Relaxed structures: VTe2

Biaxial strain was applied to a sheet of VTe2 in its plane. Positive strain is tensile. Only the atoms relaxed in the strained cells.

A sheet of VTe2, spin-polarized, relaxed in PBEsol (VASP):
3
Lattice="3.5014 0 0 -1.7507 3.0323 0 0 0 16.4057" pbc="T T F"
Te 1.751 1.011 6.462
V 0 0 8.203
Te 0 2.022 9.943

A sheet of VTe2, spin-polarized, relaxed in LDA (Quantum ESPRESSO):
3
Lattice="3.4704 0 0 -1.7352 3.0055 0 0 0 16.4057" pbc="T T F"
Te 1.735 1.002 6.473
V 0 0 8.203
Te 0 2.004 9.933

A sheet of VTe2, +1% biaxial strain in its plane, spin-polarized, relaxed in PBEsol (VASP):
3
Lattice="3.5364 0 0 -1.7682 3.0626 0 0 0 16.4057" pbc="T T F"
Te 1.768 1.021 6.477
V 0 0 8.203
Te 0 2.042 9.928

A sheet of VTe2, +1% biaxial strain in its plane, spin-polarized, relaxed in LDA (Quantum ESPRESSO):
3
Lattice="3.5052 0 0 -1.7526 3.0356 0 0 0 16.4057" pbc="T T F"
Te 1.753 1.012 6.488
V 0 0 8.203
Te 0 2.024 9.918

A sheet of VTe2, +2% biaxial strain in its plane, spin-polarized, relaxed in PBEsol (VASP):
3
Lattice="3.5714 0 0 -1.7857 3.0929 0 0 0 16.4057" pbc="T T F"
Te 1.786 1.031 6.492
V 0 0 8.203
Te 0 2.062 9.914

A sheet of VTe2, +2% biaxial strain in its plane, spin-polarized, relaxed in LDA (Quantum ESPRESSO):
3
Lattice="3.5399 0 0 -1.77 3.0657 0 0 0 16.4057" pbc="T T F"
Te 1.77 1.022 6.503
V 0 0 8.203
Te 0 2.044 9.903

A sheet of VTe2, +2% biaxial strain in its plane, spin-polarized, relaxed in r2SCAN (GPAW):
3
Lattice="3.7479 0 0 -1.874 3.2458 0 0 0 16.4057" pbc="T T F"
Te 1.874 1.082 6.525
V 0 0 8.203
Te 0 2.164 9.881

A sheet of VTe2, +3% biaxial strain in its plane, spin-polarized, relaxed in PBEsol (VASP):
3
Lattice="3.6064 0 0 -1.8032 3.1233 0 0 0 16.4057" pbc="T T F"
Te 1.803 1.041 6.506
V 0 0 8.203
Te 0 2.082 9.9

A sheet of VTe2, +3% biaxial strain in its plane, spin-polarized, relaxed in LDA (Quantum ESPRESSO):
3
Lattice="3.5746 0 0 -1.7873 3.0957 0 0 0 16.4057" pbc="T T F"
Te 1.787 1.032 6.517
V 0 0 8.203
Te 0 2.064 9.888
